Relaxed structures: CdS

In CdS, a fraction x of the Cd atoms was replaced by Zn. Every composition used one cell of 16 atoms with 8 of these sites, and the atoms and the lattice relaxed.

CdS (P63mc), relaxed in r2SCAN+D3(BJ)-ATM:
{"group": "P6_3mc", "cell": {"a": 4.147, "c": 6.741}, "sites": [["Cd", "2b", "1/3", "2/3", 0.0009], ["S", "2b", "1/3", "2/3", 0.6241]]}

ZnCd3S4 (P63mc), relaxed in r2SCAN:
{"group": "P6_3mc", "cell": {"a": 8.136, "c": 6.647}, "sites": [["Cd", "6c", 0.169, 0.338, 0.4993], ["S", "2b", "1/3", "2/3", 0.6509], ["S", "6c", 0.1752, 0.3504, 0.1162], ["Zn", "2b", "1/3", "2/3", 0.0026]]}

ZnCd3S4 (P63mc), relaxed in PBEsol:
{"group": "P6_3mc", "cell": {"a": 8.065, "c": 6.594}, "sites": [["Cd", "6c", 0.1689, 0.3378, 0.0009], ["S", "2b", "1/3", "2/3", 0.8497], ["S", "6c", 0.1749, 0.3498, 0.3835], ["Zn", "2b", "1/3", "2/3", 0.4972]]}

ZnCd3S4 (P63mc), relaxed in r2SCAN+D3(BJ)-ATM:
{"group": "P6_3mc", "cell": {"a": 8.103, "c": 6.624}, "sites": [["Cd", "6c", 0.169, 0.338, 0.0008], ["S", "2b", "1/3", "2/3", 0.849], ["S", "6c", 0.1752, 0.3503, 0.3838], ["Zn", "2b", "1/3", "2/3", 0.4973]]}

ZnCdS2 (Pmc21), relaxed in r2SCAN+D3(BJ)-ATM:
{"group": "Pmc2_1", "cell": {"a": 3.933, "b": 6.912, "c": 6.494}, "sites": [["Cd", "2a", 0, 0.3281, 0.5025], ["S", "2a", 0, 0.32, 0.8925], ["S", "2b", 0.5, 0.1465, 0.3568], ["Zn", "2b", 0.5, 0.1622, 0.9982]]}

Zn3CdS4 (P63mc), relaxed in r2SCAN:
{"group": "P6_3mc", "cell": {"a": 7.783, "c": 6.383}, "sites": [["Cd", "2b", "1/3", "2/3", 0.9956], ["S", "2b", "1/3", "2/3", 0.5988], ["S", "6c", 0.1585, 0.3171, 0.1343], ["Zn", "6c", 0.1641, 0.3282, 0.5008]]}

Zn3CdS4 (P63mc), relaxed in PBEsol:
{"group": "P6_3mc", "cell": {"a": 7.727, "c": 6.339}, "sites": [["Cd", "2b", "1/3", "2/3", 0.9956], ["S", "2b", "1/3", "2/3", 0.5996], ["S", "6c", 0.1588, 0.3175, 0.1341], ["Zn", "6c", 0.1643, 0.3285, 0.5008]]}

Zn3CdS4 (P63mc), relaxed in r2SCAN+D3(BJ)-ATM:
{"group": "P6_3mc", "cell": {"a": 7.752, "c": 6.362}, "sites": [["Cd", "2b", "1/3", "2/3", 0.4953], ["S", "2b", "1/3", "2/3", 0.0987], ["S", "6c", 0.1586, 0.3171, 0.6345], ["Zn", "6c", 0.1641, 0.3282, 0.0009]]}

ZnS (P63mc), relaxed in r2SCAN+D3(BJ)-ATM:
{"group": "P6_3mc", "cell": {"a": 3.792, "c": 6.225}, "sites": [["S", "2b", "1/3", "2/3", 0.1254], ["Zn", "2b", "1/3", "2/3", 0.4996]]}
